Relaxed structures: Mg2Ir5AlB2

One point defect at a time was put into Mg2Ir5AlB2: Mg-on-Ir antisite (4-fold site); C interstitial. The perfect cell has 40 atoms. Its lattice was held, and the atoms relaxed.

Mg2Ir5AlB2 (P4/mbm), relaxed in r2SCAN:
{"group": "P4/mbm", "cell": {"a": 9.385, "c": 2.921}, "sites": [["Al", "2a", 0, 0, 0], ["B", "4g", 0.1264, 0.3736, 0], ["Ir", "2c", 0, 0.5, 0.5], ["Ir", "8j", 0.0712, 0.2142, 0.5], ["Mg", "4g", 0.1767, 0.6767, 0]]}

Mg2Ir5AlB2 (P4/mbm), relaxed in PBEsol:
{"group": "P4/mbm", "cell": {"a": 9.366, "c": 2.912}, "sites": [["Al", "2a", 0, 0, 0], ["B", "4g", 0.1263, 0.3737, 0], ["Ir", "2c", 0, 0.5, 0.5], ["Ir", "8j", 0.0707, 0.2143, 0.5], ["Mg", "4g", 0.1767, 0.6767, 0]]}

A neutral Mg-on-Ir antisite (4-fold site) in Mg2Ir5AlB2 (P4/mbm), 40-atom cell, relaxed in r2SCAN:
{"group": "Cmmm", "cell": {"a": 13.272, "b": 13.272, "c": 5.843}, "sites": [["Al", "8m", 0.25, 0.25, 0.2455], ["B", "8n", 0, 0.1246, 0.2504], ["B", "8o", 0.1366, 0.5, 0.2594], ["Ir", "2a", 0, 0, 0], ["Ir", "2c", 0, 0.5, 0.5], ["Ir", "2d", 0, 0, 0.5], ["Ir", "8p", 0.1068, 0.1797, 0], ["Ir", "8p", 0.1687, 0.3926, 0], ["Ir", "8q", 0.1082, 0.1784, 0.5], ["Ir", "8q", 0.176, 0.3903, 0.5], ["Mg", "2b", 0, 0.5, 0], ["Mg", "8n", 0, 0.3185, 0.2557], ["Mg", "8o", 0.1753, 0, 0.2495]]}

A neutral Mg-on-Ir antisite (4-fold site) in Mg2Ir5AlB2 (P4/mbm), 40-atom cell, relaxed in PBEsol:
{"group": "Cmmm", "cell": {"a": 13.246, "b": 13.246, "c": 5.823}, "sites": [["Al", "8m", 0.25, 0.25, 0.2454], ["B", "8n", 0, 0.1247, 0.2504], ["B", "8o", 0.136, 0.5, 0.2594], ["Ir", "2a", 0, 0, 0], ["Ir", "2c", 0, 0.5, 0.5], ["Ir", "2d", 0, 0, 0.5], ["Ir", "8p", 0.1069, 0.1796, 0], ["Ir", "8p", 0.1691, 0.3924, 0], ["Ir", "8q", 0.1084, 0.1781, 0.5], ["Ir", "8q", 0.1759, 0.39, 0.5], ["Mg", "2b", 0, 0.5, 0], ["Mg", "8n", 0, 0.3189, 0.2557], ["Mg", "8o", 0.1756, 0, 0.2493]]}

A neutral C interstitial in Mg2Ir5AlB2 (P4/mbm), 40-atom cell, relaxed in r2SCAN:
41
Lattice="0 0 5.8427 9.3848 0 0 0 9.3848 0" pbc="T T T"
Al 0.003 0.012 0
B 5.892 1.152 0
Mg 3.004 1.642 0
Mg 7.722 3.035 0
B 1.111 3.475 0
Al 4.638 4.648 0
B 8.195 5.894 0
Mg 1.619 6.326 0
Mg 6.406 7.819 0
B 3.514 8.228 0
Ir 7.392 0.712 1.449
Ir 5.361 2.675 1.442
Ir 2.621 4.022 1.442
Ir 8.741 7.379 1.448
Ir 4.686 0.008 1.458
Ir 0.653 1.992 1.464
Ir 9.329 4.67 1.454
Ir 6.666 5.398 1.473
Ir 4.021 6.704 1.475
Ir 2 8.687 1.45
B 5.888 1.188 2.921
Mg 3.007 1.652 2.921
Mg 7.716 3.028 2.921
B 1.133 3.493 2.921
Al 4.536 4.454 2.921
B 8.308 5.911 2.921
C 5.442 6.233 2.921
Mg 1.629 6.328 2.921
Mg 6.592 8.045 2.921
B 3.462 8.326 2.921
Al 0.008 9.382 2.921
Ir 4.686 0.008 4.385
Ir 7.392 0.712 4.394
Ir 0.653 1.992 4.378
Ir 5.361 2.675 4.401
Ir 2.621 4.022 4.401
Ir 9.329 4.67 4.388
Ir 6.666 5.398 4.369
Ir 4.021 6.704 4.367
Ir 8.741 7.379 4.395
Ir 2 8.687 4.392

A neutral C interstitial in Mg2Ir5AlB2 (P4/mbm), 40-atom cell, relaxed in PBEsol:
41
Lattice="0 0 5.8232 9.3663 0 0 0 9.3663 0" pbc="T T T"
Al 0.007 0.012 0
B 5.882 1.147 0
Mg 2.998 1.639 0
Mg 7.707 3.029 0
B 1.104 3.47 0
Al 4.627 4.636 0
B 8.179 5.885 0
Mg 1.614 6.316 0
Mg 6.388 7.798 0
B 3.511 8.215 0
Ir 7.381 0.711 1.444
Ir 5.348 2.668 1.435
Ir 2.611 4.022 1.435
Ir 8.729 7.366 1.443
Ir 2 8.672 1.446
Ir 4.68 0.008 1.454
Ir 0.646 1.99 1.46
Ir 9.307 4.663 1.45
Ir 6.65 5.385 1.47
Ir 4.02 6.689 1.471
B 5.879 1.184 2.912
Mg 3.002 1.648 2.912
Mg 7.698 3.026 2.912
B 1.129 3.489 2.912
Al 4.524 4.44 2.912
B 8.281 5.902 2.912
C 5.43 6.218 2.912
Mg 1.624 6.316 2.912
Mg 6.578 8.027 2.912
B 3.464 8.3 2.912
Al 0.011 9.363 2.912
Ir 4.68 0.008 4.369
Ir 7.381 0.711 4.379
Ir 0.646 1.99 4.363
Ir 5.348 2.668 4.388
Ir 2.611 4.022 4.388
Ir 9.307 4.663 4.373
Ir 6.65 5.385 4.353
Ir 4.02 6.689 4.352
Ir 8.729 7.366 4.381
Ir 2 8.672 4.377
